Computed properties of Ga2B2N3Sb (Pmm2)

This crystal was modelled from Al2B2N3P (Pmm2; itself made from BN by substitution) by replacing Al by Ga, then replacing P by Sb.

rev-vdW-DF2: plane-wave DFT (VASP), gave the structure

Computing times, on virtual CPUs of a shared server
Method | k-points | One run
rev-vdW-DF2 (VASP) | 13×6×8 | 2.6 min on 8 CPUs
One run is the wall time to compute the 8-atom cell from scratch, at fixed geometry with those k-points, plus any analysis of its bands, orbitals and charges, which differs between methods.

A machine-learned potential finds that this structure, once disturbed, distorts and gains at least 245 meV per atom. The density of states is a broadened average over interpolated bands, and can be 20% or more from the value at the Fermi level itself. The orbitals' densities at the program's own Fermi level add up to more than the rev-vdW-DF2 density of states. Two such values in three are over 10% too low, and some by half.

Method | Formation energy (eV/atom) | Volume per atom (Å³) | Density of states at E_F (states/eV per atom)
rev-vdW-DF2 | 0.209 | 15.03 | 0.07

It has no band gap in rev-vdW-DF2, and the states at the Fermi level are mainly B p. Local-orbital LDA in the program CP2K disagrees on the formation energy, giving 0.068 eV/atom.

In rev-vdW-DF2 it is unstable against its elements.

The crystal is orthorhombic (Pmm2). Its primitive cell in extended XYZ format, in Å:
8
Lattice="3.1366 0 0 0 6.8538 0 0 0 5.5935" pbc="T T T"
B 0 3.427 2.448
B 1.568 3.427 0.397
N 0 0 4.622
N 1.568 0 1.817
N 0 3.427 1.009
Ga 0 0 0.863
Ga 1.568 0 3.665
Sb 1.568 3.427 3.823